Relaxed structures: BiSbSeTe2

A uniaxial stress strained BiSbSeTe2 along [100]. Positive strain is tensile. Indices refer to the conventional cell of the ordered crystal (Imm2). The atoms and the rest of the lattice relaxed, so that the only stress is the imposed one.

BiSbSeTe2 (Imm2), unstable to distortion according to a learned potential, relaxed in PBE (VASP):
{"group": "Imm2", "cell": {"a": 4.444, "b": 6.288, "c": 22.478}, "sites": [["Bi", "2b", 0, 0.5, 0.2985], ["Bi", "2b", 0, 0.5, 0.9031], ["Sb", "2b", 0, 0.5, 0.1076], ["Sb", "2b", 0, 0.5, 0.6916], ["Se", "2a", 0, 0, 0.6926], ["Se", "2b", 0, 0.5, 0.5015], ["Te", "2a", 0, 0, 0.1012], ["Te", "2a", 0, 0, 0.3026], ["Te", "2a", 0, 0, 0.5068], ["Te", "2a", 0, 0, 0.8946]]}

BiSbSeTe2 (Imm2), +0.75% uniaxial strain along [100], relaxed in PBE (VASP):
{"group": "Imm2", "cell": {"a": 4.477, "b": 6.283, "c": 22.337}, "sites": [["Bi", "2b", 0, 0.5, 0.2983], ["Bi", "2b", 0, 0.5, 0.9032], ["Sb", "2b", 0, 0.5, 0.1078], ["Sb", "2b", 0, 0.5, 0.6916], ["Se", "2a", 0, 0, 0.6925], ["Se", "2b", 0, 0.5, 0.5015], ["Te", "2a", 0, 0, 0.1012], ["Te", "2a", 0, 0, 0.3026], ["Te", "2a", 0, 0, 0.5068], ["Te", "2a", 0, 0, 0.8944]]}

BiSbSeTe2 (Imm2), +1.5% uniaxial strain along [100], relaxed in PBE (VASP):
{"group": "Imm2", "cell": {"a": 4.51, "b": 6.277, "c": 22.204}, "sites": [["Bi", "2b", 0, 0.5, 0.2982], ["Bi", "2b", 0, 0.5, 0.9034], ["Sb", "2b", 0, 0.5, 0.1081], ["Sb", "2b", 0, 0.5, 0.6916], ["Se", "2a", 0, 0, 0.6925], ["Se", "2b", 0, 0.5, 0.5015], ["Te", "2a", 0, 0, 0.1013], ["Te", "2a", 0, 0, 0.3025], ["Te", "2a", 0, 0, 0.5067], ["Te", "2a", 0, 0, 0.8942]]}

BiSbSeTe2 (Imm2), +2.25% uniaxial strain along [100], relaxed in PBE (VASP):
{"group": "Imm2", "cell": {"a": 4.544, "b": 6.27, "c": 22.071}, "sites": [["Bi", "2b", 0, 0.5, 0.298], ["Bi", "2b", 0, 0.5, 0.9036], ["Sb", "2b", 0, 0.5, 0.1083], ["Sb", "2b", 0, 0.5, 0.6917], ["Se", "2a", 0, 0, 0.6925], ["Se", "2b", 0, 0.5, 0.5015], ["Te", "2a", 0, 0, 0.1014], ["Te", "2a", 0, 0, 0.3025], ["Te", "2a", 0, 0, 0.5066], ["Te", "2a", 0, 0, 0.894]]}

BiSbSeTe2 (Imm2), +2.25% uniaxial strain along [100], other dimensions held, relaxed in PBE (VASP):
{"group": "Imm2", "cell": {"a": 4.544, "b": 6.288, "c": 22.479}, "sites": [["Bi", "2b", 0, 0.5, 0.2984], ["Bi", "2b", 0, 0.5, 0.9042], ["Sb", "2b", 0, 0.5, 0.1081], ["Sb", "2b", 0, 0.5, 0.6909], ["Se", "2a", 0, 0, 0.6911], ["Se", "2b", 0, 0.5, 0.5016], ["Te", "2a", 0, 0, 0.1018], ["Te", "2a", 0, 0, 0.3042], ["Te", "2a", 0, 0, 0.5067], ["Te", "2a", 0, 0, 0.893]]}
